Relaxed structures: CrSi2

Films of CrSi2 with (110) faces were cut to different thicknesses. Each has the bulk's composition, and bare surfaces. The in-plane lattice was held at the bulk's, and all atoms relaxed.

The (110) surface of CrSi2 (I4/mmm), 4.3 Å film, relaxed in PBEsol (doubtful):
6
Lattice="4.3169 0 0 -2.1584 3.7388 0 0 0 15.1585" pbc="T T F"
Si 0 1.229 6.452
Si 2.158 2.51 6.452
Cr 2.158 0 6.646
Cr 0 0 8.513
Si 2.158 1.229 8.706
Si 0 2.51 8.706

The (110) surface of CrSi2 (I4/mmm), 6.5 Å film, relaxed in PBEsol (doubtful):
9
Lattice="4.3169 0 0 -2.1584 3.7388 0 0 0 17.3169" pbc="T T F"
Si 0 1.212 6.477
Si 2.158 2.527 6.477
Cr 2.158 0 6.612
Cr 0 0 8.658
Si 2.158 1.224 8.658
Si 0 2.515 8.658
Cr 2.158 0 10.705
Si 0 1.212 10.84
Si 2.158 2.527 10.84

The (110) surface of CrSi2 (I4/mmm), 8.6 Å film, relaxed in PBEsol (doubtful):
12
Lattice="4.3169 0 0 -2.1584 3.7388 0 0 0 19.4754" pbc="T T F"
Si 0 1.209 6.469
Si 2.158 2.53 6.469
Cr 2.158 0 6.612
Cr 0 0 8.666
Si 2.158 1.227 8.65
Si 0 2.512 8.65
Cr 2.158 0 10.809
Si 0 1.227 10.825
Si 2.158 2.512 10.825
Cr 0 0 12.864
Si 2.158 1.209 13.007
Si 0 2.53 13.007

The (110) surface of CrSi2 (I4/mmm), 10.8 Å film, relaxed in PBEsol (doubtful):
15
Lattice="4.3169 0 0 -2.1584 3.7388 0 0 0 21.6338" pbc="T T F"
Si 0 1.21 6.477
Si 2.158 2.529 6.477
Cr 2.158 0 6.606
Si 2.158 1.224 8.646
Si 0 2.515 8.646
Cr 0 0 8.676
Cr 2.158 0 10.817
Si 0 1.227 10.817
Si 2.158 2.512 10.817
Cr 0 0 12.958
Si 2.158 1.224 12.987
Si 0 2.515 12.987
Cr 2.158 0 15.027
Si 0 1.21 15.157
Si 2.158 2.529 15.157
